Relaxed structures: Ti5Mo

Films of Ti5Mo with (001) faces were cut to different thicknesses. Each has the bulk's composition, and bare surfaces. The in-plane lattice was held at the bulk's, and all atoms relaxed.

Ti5Mo (P-1), relaxed in r2SCAN+SOC:
{"group": "P-1", "cell": {"a": 2.87, "b": 5.425, "c": 6.929, "alpha": 77.24, "beta": 78.63, "gamma": 75.8}, "sites": [["Mo", "1e", 0.5, 0.5, 0], ["Ti", "1a", 0, 0, 0], ["Ti", "2i", 0.2226, 0.1863, 0.3297], ["Ti", "2i", 0.4641, 0.3355, 0.6791]]}

The (001) surface of Ti5Mo (P-1), 6.6 Å film, relaxed in r2SCAN:
6
Lattice="5.4257 -0.0154 0 -0.6967 2.7853 0 0 0 17.3573" pbc="T T F"
Ti 2.518 0.836 6.582
Ti 4.605 2.681 6.582
Mo 3.91 0.366 8.679
Ti 0.849 1.766 8.679
Ti 2.518 0.836 10.775
Ti 4.605 2.681 10.775

The (001) surface of Ti5Mo (P-1), 6.6 Å film, relaxed in PBEsol:
6
Lattice="5.3686 -0.0002 0 -0.6817 2.7482 0 0 0 17.3573" pbc="T T F"
Ti 2.484 0.849 6.596
Ti 4.574 2.644 6.597
Mo 3.87 0.372 8.679
Ti 0.845 1.746 8.679
Ti 2.484 0.849 10.761
Ti 4.574 2.644 10.761

The (001) surface of Ti5Mo (P-1), 6.6 Å film, relaxed in r2SCAN+SOC:
6
Lattice="5.4255 -0.015 0 -0.6965 2.7839 0 0 0 17.3573" pbc="T T F"
Ti 2.518 0.837 6.582
Ti 4.605 2.68 6.582
Mo 3.91 0.366 8.679
Ti 0.849 1.766 8.679
Ti 2.518 0.837 10.776
Ti 4.605 2.68 10.776

The (001) surface of Ti5Mo (P-1), 13.2 Å film, relaxed in r2SCAN:
12
Lattice="5.4257 -0.0154 0 -0.6967 2.7853 0 0 0 23.9628" pbc="T T F"
Ti 2.53 0.854 6.555
Ti 4.613 2.692 6.571
Mo 3.919 0.378 8.632
Ti 0.857 1.77 8.614
Ti 4.65 2.736 10.798
Ti 2.537 0.818 10.872
Ti 0.707 1.696 13.091
Ti 3.322 2.548 13.165
Ti 2.386 0.745 15.349
Mo 4.75 2.12 15.331
Ti 0.713 1.66 17.408
Ti 3.36 2.592 17.391

The (001) surface of Ti5Mo (P-1), 13.2 Å film, relaxed in PBEsol:
12
Lattice="5.3686 -0.0002 0 -0.6817 2.7482 0 0 0 23.9628" pbc="T T F"
Ti 2.489 0.859 6.61
Ti 4.572 2.649 6.625
Ti 0.848 1.745 8.646
Mo 3.875 0.379 8.665
Ti 4.622 2.707 10.827
Ti 2.496 0.819 10.89
Ti 0.72 1.672 13.073
Ti 3.281 2.532 13.136
Ti 2.368 0.746 15.317
Mo 4.71 2.112 15.298
Ti 3.331 2.591 17.338
Ti 0.727 1.632 17.352

The (001) surface of Ti5Mo (P-1), 13.2 Å film, relaxed in r2SCAN+SOC:
12
Lattice="5.4255 -0.015 0 -0.6965 2.7839 0 0 0 23.9628" pbc="T T F"
Ti 2.531 0.852 6.552
Ti 4.613 2.69 6.568
Mo 3.919 0.377 8.631
Ti 0.858 1.768 8.612
Ti 4.65 2.733 10.797
Ti 2.536 0.817 10.871
Ti 0.708 1.696 13.092
Ti 3.323 2.549 13.165
Mo 4.75 2.121 15.332
Ti 2.386 0.745 15.351
Ti 0.712 1.661 17.41
Ti 3.36 2.592 17.395

The (001) surface of Ti5Mo (P-1), 19.8 Å film, relaxed in r2SCAN:
18
Lattice="5.4257 -0.0154 0 -0.6967 2.7853 0 0 0 30.5684" pbc="T T F"
Ti 2.538 0.85 6.518
Ti 4.621 2.687 6.536
Mo 3.921 0.374 8.597
Ti 0.862 1.765 8.58
Ti 2.538 0.818 10.837
Ti 4.645 2.732 10.756
Ti 0.716 1.707 13.084
Ti 3.339 2.56 13.138
Ti 2.395 0.748 15.284
Mo 4.759 2.133 15.284
Ti 0.754 1.72 17.431
Ti 3.377 2.574 17.485
Ti 2.252 0.677 19.732
Ti 4.873 1.533 19.813
Mo 0.868 1.121 21.971
Ti 3.23 2.516 21.988
Ti 4.897 1.578 24.033
Ti 2.251 0.645 24.051

The (001) surface of Ti5Mo (P-1), 19.8 Å film, relaxed in PBEsol:
18
Lattice="5.3686 -0.0002 0 -0.6817 2.7482 0 0 0 30.5684" pbc="T T F"
Ti 2.491 0.855 6.609
Ti 4.576 2.641 6.626
Ti 0.85 1.739 8.65
Mo 3.875 0.373 8.668
Ti 4.617 2.701 10.82
Ti 2.498 0.817 10.888
Ti 0.725 1.676 13.105
Ti 3.299 2.545 13.153
Ti 2.371 0.745 15.284
Mo 4.715 2.119 15.284
Ti 0.762 1.692 17.416
Ti 3.337 2.562 17.463
Ti 2.245 0.673 19.681
Ti 4.813 1.536 19.749
Mo 0.868 1.117 21.901
Ti 3.211 2.498 21.919
Ti 4.854 1.597 23.942
Ti 2.251 0.635 23.959

The (001) surface of Ti5Mo (P-1), 19.8 Å film, relaxed in r2SCAN+SOC:
18
Lattice="5.4255 -0.015 0 -0.6965 2.7839 0 0 0 30.5684" pbc="T T F"
Ti 2.542 0.853 6.513
Ti 4.624 2.69 6.53
Mo 3.925 0.378 8.594
Ti 0.866 1.768 8.575
Ti 2.539 0.82 10.833
Ti 4.648 2.733 10.753
Ti 0.718 1.707 13.082
Ti 3.341 2.561 13.136
Ti 2.395 0.747 15.284
Mo 4.759 2.132 15.284
Ti 0.752 1.718 17.432
Ti 3.374 2.572 17.487
Ti 2.25 0.675 19.736
Ti 4.87 1.531 19.815
Mo 0.864 1.117 21.975
Ti 3.227 2.511 21.993
Ti 4.894 1.574 24.039
Ti 2.247 0.642 24.055
